Tetragonal CoAl8 from first principles

This crystal was derived from CoNi8 (I4/mmm) by replacing Ni by Al.

How was it computed?
Structure relaxed by PBEsol in our DFT code. Also run on that structure: the hybrid HSE06 (our DFT code) and the hybrid HISS (our DFT code). Relaxed separately: the machine-learned potential SevenNet-0.

Computing times, on virtual CPUs of a shared AMD EPYC server
Method | k-points | One run
PBEsol (our DFT code) | 10×10×10 | 37 s on 1 CPU
r2SCAN (VASP) | 10×10×10 | not given
HSE06 (our DFT code) | 10×10×10 | 36 s on 12 CPUs
HISS (our DFT code) | 10×10×10 | 32 s on 12 CPUs
SevenNet-0 | n/a | under 1 s on 1 CPU
One run is the wall time to compute the 9-atom cell from scratch, at fixed geometry with those k-points, plus any analysis of its bands, orbitals and charges, which differs between methods.

The properties listed below are for a state with no moment on Co. HSE06 tends to make a metal's bands too wide and its moments too large, so a GGA is often nearer to measurement. HISS tends to make a metal's bands too wide and its moments too large, so a GGA is often nearer to measurement. HISS is a doubly range-separated hybrid on PBE, with exact exchange only at middle range. The density of states is a broadened average over interpolated bands, and can be 20% or more from the value at the Fermi level itself.

Where are the atoms?
The crystal is tetragonal (I4/mmm). Its primitive cell in JSON:
{"lattice_angstrom": [[-4.1694, 4.1694, 1.9341], [4.1694, -4.1694, 1.9341], [4.1694, 4.1694, -1.9341]], "species": ["Co", "Al", "Al", "Al", "Al", "Al", "Al", "Al", "Al"], "fractional": [[0.0, 0.0, 0.0], [0.3423, 0.3423, 0.6846], [0.6577, 0.6577, 0.3154], [0.3423, 0.6577, 0.0], [0.6577, 0.3423, 0.0], [0.0, 0.3225, 0.3225], [0.0, 0.6775, 0.6775], [0.3225, 0.0, 0.3225], [0.6775, 0.0, 0.6775]]}

What is known of its stability?
At 0 K, SevenNet-0 finds almost no stiffness against one strain.

What does the calculation predict?
Formation energy (eV/atom): PBEsol gives −0.085, SevenNet-0 gives −0.103
Volume per atom (Å³): PBEsol gives 14.94, SevenNet-0 gives 15.35
Density of states at E_F (states/eV per atom): PBEsol gives 0.55, HSE06 gives 0.45, HISS gives 0.43

It has no band gap in PBEsol, and the states at the Fermi level are mainly Al p and Co d. It has none in HSE06 or HISS either.